Relaxed structures: YPd3S4

In YPd3S4, one S atom in 16 was replaced by P or Br. All runs used one cell of 32 atoms, in which the atoms and the lattice relaxed.

YPd3S4 (Pm-3n), relaxed in r2SCAN:
{"group": "Pm-3n", "cell": {"a": 6.672}, "sites": [["Pd", "6c", 0, 0.5, 0.25], ["S", "8e", 0.25, 0.25, 0.25], ["Y", "2a", 0, 0, 0]]}

YPd3S4 (Pm-3n), relaxed in PBEsol:
{"group": "Pm-3n", "cell": {"a": 6.597}, "sites": [["Pd", "6c", 0, 0.5, 0.25], ["S", "8e", 0.25, 0.25, 0.25], ["Y", "2a", 0, 0, 0]]}

YPd3S4 (Pm-3n), relaxed in r2SCAN+D3(BJ):
{"group": "Pm-3n", "cell": {"a": 6.637}, "sites": [["Pd", "6c", 0, 0.5, 0.25], ["S", "8e", 0.25, 0.25, 0.25], ["Y", "2a", 0, 0, 0]]}

YPd3S4 (Pm-3n), relaxed in HSE06:
{"group": "Pm-3n", "cell": {"a": 6.654}, "sites": [["Pd", "6c", 0, 0.5, 0.25], ["S", "8e", 0.25, 0.25, 0.25], ["Y", "2a", 0, 0, 0]]}

YPd3S4 (Pm-3n), relaxed in HISS:
{"group": "Pm-3n", "cell": {"a": 6.649}, "sites": [["Pd", "6c", 0, 0.5, 0.25], ["S", "8e", 0.25, 0.25, 0.25], ["Y", "2a", 0, 0, 0]]}

P substituting for S in YPd3S4 (Pm-3n), 1 in 16, relaxed in r2SCAN:
{"group": "R32", "cell": {"a": 9.441, "c": 23.068}, "sites": [["P", "3b", 0, 0, 0.5], ["Pd", "9d", 0, 0.2497, 0], ["Pd", "9e", 0, 0.2469, 0.5], ["Pd", "18f", 0.0026, 0.7514, 0.2498], ["S", "3a", 0, 0, 0], ["S", "6c", 0, 0, 0.249], ["S", "9d", 0, 0.4989, 0], ["S", "9e", 0, 0.5022, 0.5], ["S", "18f", 0.0006, 0.5008, 0.7502], ["Y", "6c", 0, 0, 0.1255], ["Y", "6c", 0, 0, 0.3768]]}

P substituting for S in YPd3S4 (Pm-3n), 1 in 16, relaxed in PBEsol:
{"group": "R32", "cell": {"a": 9.33, "c": 22.838}, "sites": [["P", "3b", 0, 0, 0.5], ["Pd", "9d", 0, 0.2497, 0], ["Pd", "9e", 0, 0.2481, 0.5], ["Pd", "18f", 0.0031, 0.7515, 0.2497], ["S", "3a", 0, 0, 0], ["S", "6c", 0, 0, 0.2491], ["S", "9d", 0, 0.4989, 0], ["S", "9e", 0, 0.5025, 0.5], ["S", "18f", 0.0004, 0.5003, 0.7502], ["Y", "6c", 0, 0, 0.1254], ["Y", "6c", 0, 0, 0.3762]]}

P substituting for S in YPd3S4 (Pm-3n), 1 in 16, relaxed in r2SCAN+D3(BJ):
{"group": "R32", "cell": {"a": 9.391, "c": 22.948}, "sites": [["P", "3b", 0, 0, 0.5], ["Pd", "9d", 0, 0.2497, 0], ["Pd", "9e", 0, 0.2471, 0.5], ["Pd", "18f", 0.0024, 0.7513, 0.2498], ["S", "3a", 0, 0, 0], ["S", "6c", 0, 0, 0.2491], ["S", "9d", 0, 0.4989, 0], ["S", "9e", 0, 0.5021, 0.5], ["S", "18f", 0.0007, 0.5008, 0.7502], ["Y", "6c", 0, 0, 0.1254], ["Y", "6c", 0, 0, 0.3766]]}

P substituting for S in YPd3S4 (Pm-3n), 1 in 16, relaxed in HSE06:
{"group": "R32", "cell": {"a": 9.417, "c": 23.0}, "sites": [["P", "3b", 0, 0, 0.5], ["Pd", "9d", 0, 0.2496, 0], ["Pd", "9e", 0, 0.2477, 0.5], ["Pd", "18f", 0.0028, 0.7515, 0.2498], ["S", "3a", 0, 0, 0], ["S", "6c", 0, 0, 0.2489], ["S", "9d", 0, 0.4987, 0], ["S", "9e", 0, 0.5029, 0.5], ["S", "18f", 0.0004, 0.5008, 0.7502], ["Y", "6c", 0, 0, 0.1255], ["Y", "6c", 0, 0, 0.3769]]}

P substituting for S in YPd3S4 (Pm-3n), 1 in 16, relaxed in HISS:
{"group": "R32", "cell": {"a": 9.411, "c": 22.971}, "sites": [["P", "3b", 0, 0, 0.5], ["Pd", "9d", 0, 0.2495, 0], ["Pd", "9e", 0, 0.2477, 0.5], ["Pd", "18f", 0.0026, 0.7513, 0.2498], ["S", "3a", 0, 0, 0], ["S", "6c", 0, 0, 0.2489], ["S", "9d", 0, 0.4988, 0], ["S", "9e", 0, 0.503, 0.5], ["S", "18f", 0.0005, 0.501, 0.7502], ["Y", "6c", 0, 0, 0.1255], ["Y", "6c", 0, 0, 0.377]]}

Br substituting for S in YPd3S4 (Pm-3n), 1 in 16, relaxed in r2SCAN:
{"group": "R32", "cell": {"a": 9.352, "c": 23.907}, "sites": [["Br", "3b", 0, 0, 0.5], ["Pd", "9d", 0, 0.2531, 0], ["Pd", "9e", 0, 0.268, 0.5], ["Pd", "18f", 0.004, 0.7469, 0.2497], ["S", "3a", 0, 0, 0], ["S", "6c", 0, 0, 0.2472], ["S", "9d", 0, 0.5054, 0], ["S", "9e", 0, 0.515, 0.5], ["S", "18f", 0.0022, 0.4925, 0.2507], ["Y", "6c", 0, 0, 0.1217], ["Y", "6c", 0, 0, 0.3627]]}

Br substituting for S in YPd3S4 (Pm-3n), 1 in 16, relaxed in PBEsol:
{"group": "R32", "cell": {"a": 9.248, "c": 23.617}, "sites": [["Br", "3b", 0, 0, 0.5], ["Pd", "9d", 0, 0.253, 0], ["Pd", "9e", 0, 0.2676, 0.5], ["Pd", "18f", 0.0042, 0.7472, 0.2497], ["S", "3a", 0, 0, 0], ["S", "6c", 0, 0, 0.2462], ["S", "9d", 0, 0.505, 0], ["S", "9e", 0, 0.5153, 0.5], ["S", "18f", 0.0036, 0.4933, 0.2508], ["Y", "6c", 0, 0, 0.1214], ["Y", "6c", 0, 0, 0.3623]]}

Br substituting for S in YPd3S4 (Pm-3n), 1 in 16, relaxed in r2SCAN+D3(BJ):
{"group": "R32", "cell": {"a": 9.295, "c": 23.815}, "sites": [["Br", "3b", 0, 0, 0.5], ["Pd", "9d", 0, 0.2533, 0], ["Pd", "9e", 0, 0.2681, 0.5], ["Pd", "18f", 0.0041, 0.7468, 0.2497], ["S", "3a", 0, 0, 0], ["S", "6c", 0, 0, 0.2471], ["S", "9d", 0, 0.5058, 0], ["S", "9e", 0, 0.5156, 0.5], ["S", "18f", 0.0026, 0.4923, 0.2507], ["Y", "6c", 0, 0, 0.1218], ["Y", "6c", 0, 0, 0.3631]]}

Br substituting for S in YPd3S4 (Pm-3n), 1 in 16, relaxed in HSE06:
{"group": "R32", "cell": {"a": 9.326, "c": 23.859}, "sites": [["Br", "3b", 0, 0, 0.5], ["Pd", "9d", 0, 0.253, 0], ["Pd", "9e", 0, 0.2672, 0.5], ["Pd", "18f", 0.0038, 0.7468, 0.2497], ["S", "3a", 0, 0, 0], ["S", "6c", 0, 0, 0.2472], ["S", "9d", 0, 0.5053, 0], ["S", "9e", 0, 0.5149, 0.5], ["S", "18f", 0.0019, 0.4925, 0.2507], ["Y", "6c", 0, 0, 0.1217], ["Y", "6c", 0, 0, 0.3627]]}

Br substituting for S in YPd3S4 (Pm-3n), 1 in 16, relaxed in HISS:
{"group": "R32", "cell": {"a": 9.322, "c": 23.816}, "sites": [["Br", "3a", 0, 0, 0], ["Pd", "9d", 0, 0.2668, 0], ["Pd", "9e", 0, 0.2526, 0.5], ["Pd", "18f", 0.0041, 0.7471, 0.7497], ["S", "3b", 0, 0, 0.5], ["S", "6c", 0, 0, 0.2524], ["S", "9d", 0, 0.5148, 0], ["S", "9e", 0, 0.5049, 0.5], ["S", "18f", 0.0015, 0.4929, 0.7508], ["Y", "6c", 0, 0, 0.1367], ["Y", "6c", 0, 0, 0.3779]]}
